Crystal record: Mg2La3Zn (Cmmm)

Mg2La3Zn was modelled from Mg2La3In (Cmmm) by replacing In by Zn.

The geometry is from r2SCAN (our DFT code, 500 eV cutoff) under symmetry constraints. Values from PBEsol (our DFT code) follow a separate relaxation.

Computing times, on virtual CPUs of a shared AMD EPYC server
Method | k-points | One run
r2SCAN (our DFT code) | 7×7×10 | 55 s on 1 CPU
PBEsol (our DFT code) | 7×7×10 | 46 s on 1 CPU
HSE06 (our DFT code) | 6×6×8 | 2 min on 6 CPUs
HISS (our DFT code) | 6×6×8 | 2.2 min on 6 CPUs
One run is the wall time to compute the 6-atom cell from scratch, at fixed geometry with those k-points, plus any analysis of its bands, orbitals and charges, which differs between methods.

The plasma energy is the unscreened one, from the bands' slopes on the Fermi surface, which was sampled on a fine grid of its own, and not on the k-mesh. It is not the plasmon's energy, which is shifted by transitions between bands. Among metals that have been measured, Drude fits to optical data mostly come within 10% of such values for simple and noble metals. They are up to about 40% lower for transition metals and their compounds, and lower still for strongly correlated ones. The mean over directions is a root mean square. The resistivity is only the part that phonons cause in a perfect, ordered crystal, by the Boltzmann equation with harmonic phonons and no thermal expansion. In tests, half of 74 compounds measured 1.1 to 2 times r2SCAN's value, or 1.2 to 2.1 times PBEsol's, in part from their defects. A quarter measured more, carbides often several times as much, and a few about a third less than was computed. With a mean free path under about 3 nm a real metal's resistivity begins to saturate. That is left out, and may be why PBEsol puts titanium's and vanadium's about 25% high. Vanadium's is 60% high in r2SCAN, which makes its coupling too strong. The mean over directions is the inverse of the mean conductivity, and is near a polycrystal's value.

{"space_group": "Cmmm (No. 65)", "abc_angstrom": [5.51, 16.616, 3.882], "angles": [90, 90, 90], "sites": [["Mg", "4j", 0, 0.1771, 0.5], ["Zn", "2c", 0, 0.5, 0.5], ["La", "2a", 0, 0, 0], ["La", "4i", 0, 0.3455, 0]]}

Property | r2SCAN | PBEsol
Formation energy (eV/atom) | −0.186 | −0.146
Volume per atom (Å³) | 29.61 | 28.09
Resistivity from phonons at 300 K (mean over directions), in μΩ cm | 98 | 69
Drude plasma energy (mean over directions), in eV | 3.23 | 3.50

It has no band gap in r2SCAN, and the states at the Fermi level are mainly La d. It has none in HSE06 or HISS either. rSCAN in the program GPAW has no result, as it didn't converge within the allowed steps.

At 0 K, r2SCAN finds no imaginary vibration in a supercell of 72 atoms.